Orthorhombic MnCoPt3Ni3 from first principles

MnCoPt3Ni3 was modelled from Fe2Pt3Ni3 (Pmmm; itself made from Ni3Fe by substitution) by replacing Fe by Mn, then making a 1 + 1 superlattice of Mn and Co (001) planes.

How was it computed?
PBEsol: plane-wave DFT (VASP), gave the structure
PET-OMat-S: machine-learned potential, relaxed for itself
r2SCAN: meta-GGA DFT (VASP), at the PBEsol geometry

Computing times, on virtual CPUs of a shared server
Method | k-points | One run
PBEsol (VASP) | 10×9×5 | 2.3 min on 8 CPUs
r2SCAN (VASP) | 10×9×5 | 8.7 min on 16 CPUs
PET-OMat-S | n/a | under 1 s on 1 CPU
One run is the wall time to compute the 8-atom cell from scratch, at fixed geometry with those k-points, plus any analysis of its bands, orbitals and charges, which differs between methods.

The density of states is a broadened average over interpolated bands, and can be 20% or more from the value at the Fermi level itself. The formation energy's elemental references include antiferromagnetic fcc Mn. The spins were started parallel, and another order may lie lower.

Where are the atoms?
The crystal is orthorhombic (Pmm2). Its primitive cell in fractional coordinates:
a, b, c = 3.632, 3.714, 7.446 Å; α, β, γ = 90°, 90°, 90°
Co 0 0 0.7607
Mn 0 0 0.2409
Ni 0.5 0 0.9953
Ni 0 0.5 0.995
Ni 0 0.5 0.5047
Pt 0.5 0.5 0.76
Pt 0.5 0.5 0.2401
Pt 0.5 0 0.5032

What does the calculation predict?
Property | Method and value
Formation energy (eV/atom) | PBEsol gives −0.138, PET-OMat-S gives −0.170
Spin moment per atom (μB) | PBEsol gives 1.04, r2SCAN gives 1.18
Volume per atom (Å³) | PBEsol gives 12.56, PET-OMat-S gives 13.05
Bulk modulus (GPa) | PET-OMat-S gives 173
Density of states within 0.4 eV of E_F (states/eV per atom) | PBEsol gives 1.19, r2SCAN gives 0.70

It has no band gap in PBEsol, and the states at the Fermi level are mainly Ni d, Co d and Pt d.

What is known of its stability?
At 0 K, PET-OMat-S finds no imaginary vibration in a supercell of 32 atoms.